Ir4Al3Sn3 (P2/m)

This crystal was modelled from Ir2In3 (P-3m1) by making a 1 + 1 superlattice of In and Pb (11-20) planes, then replacing Pb by Sn, then replacing In by Al.

Method
The geometry is from r2SCAN (our DFT code, 500 eV cutoff) under symmetry constraints. Values from the hybrid HSE06 (our DFT code), the machine-learned potential PET-OMat-S and the hybrid HISS (our DFT code) follow a separate relaxation.

Computing times, on virtual CPUs of a shared AMD EPYC server
Method | k-points | One run
r2SCAN (our DFT code) | 7×6×4 | 69 s on 1 CPU
r2SCAN (VASP) | 7×6×4 | not given
OFR2 (VASP) | 7×6×4 | not given
r2SCAN+rVV10 (our DFT code) | 7×6×4 | 47 s on 1 CPU
HSE06 (our DFT code) | 7×6×4 | 66 s on 6 CPUs
HISS (our DFT code) | 7×6×4 | 66 s on 6 CPUs
PET-OMat-S | n/a | under 1 s on 1 CPU
One run is the wall time to compute the 10-atom cell from scratch, at fixed geometry with those k-points, plus any analysis of its bands, orbitals and charges, which differs between methods.

HSE06 tends to make a metal's bands too wide and its moments too large, so a GGA is often nearer to measurement. HISS tends to make a metal's bands too wide and its moments too large, so a GGA is often nearer to measurement. HISS is a doubly range-separated hybrid on PBE, with exact exchange only at middle range. The density of states is a broadened average over interpolated bands, and can be 20% or more from the value at the Fermi level itself.

Structure
The crystal is monoclinic (P2/m). Its primitive cell in fractional coordinates:
a, b, c = 4.326, 5.381, 7.523 Å; α, β, γ = 90.95°, 90°, 90°
Sn 0 0 0
Sn 0 0.3614 0.6717
Sn 0 0.6386 0.3283
Al 0.5 0 0.5
Al 0.5 0.3455 0.1631
Al 0.5 0.6545 0.8369
Ir 0 0.8462 0.6614
Ir 0.5 0.8295 0.1663
Ir 0 0.1538 0.3386
Ir 0.5 0.1705 0.8337

Properties
Property | Method and value
Formation energy (eV/atom) | r2SCAN gives −0.495, HSE06 gives −0.589, PET-OMat-S gives −0.447
Volume per atom (Å³) | r2SCAN gives 17.51, HSE06 gives 17.37, PET-OMat-S gives 17.99, HISS gives 17.15
Bulk modulus (GPa) | PET-OMat-S gives 150
Density of states within 0.4 eV of E_F (states/eV per atom) | r2SCAN gives 0.28, HSE06 gives 0.24, HISS gives 0.22

It has no band gap in r2SCAN. It has none in HSE06 or HISS either.

Stability
At 0 K, PET-OMat-S finds no imaginary vibration in a supercell of 40 atoms.